Relaxed structures: VOCl

In a sheet of VOCl, every V atom was replaced by Al, Ti or Fe. Each began in the structure of VOCl, and the atoms and the in-plane lattice relaxed within its symmetry.

A sheet of AlOCl, relaxed in PBEsol (GPAW):
6
Lattice="3.1437 0 0 0 3.6532 0 0 0 17.7156" pbc="T T F"
Cl 1.572 1.827 6.352
Al 0 1.827 8.031
O 0 0 8.469
O 1.572 1.827 9.247
Al 1.572 0 9.685
Cl 0 0 11.364

A sheet of FeOCl, spin-polarized, relaxed in PBEsol (GPAW) (doubtful):
6
Lattice="3.2269 0 0 0 3.7529 0 0 0 17.9788" pbc="T T F"
Cl 1.613 1.876 6.42
Fe 0 1.876 8.104
O 0 0 8.48
O 1.613 1.876 9.499
Fe 1.613 0 9.875
Cl 0 0 11.559

A sheet of TiOCl, held on the lattice of VOCl, relaxed in PBEsol (GPAW):
6
Lattice="3.2839 0 0 0 3.8478 0 0 0 18.1499" pbc="T T F"
Cl 1.642 1.924 6.608
Ti 0 1.924 8.368
O 0 0 8.47
O 1.642 1.924 9.68
Ti 1.642 0 9.781
Cl 0 0 11.541
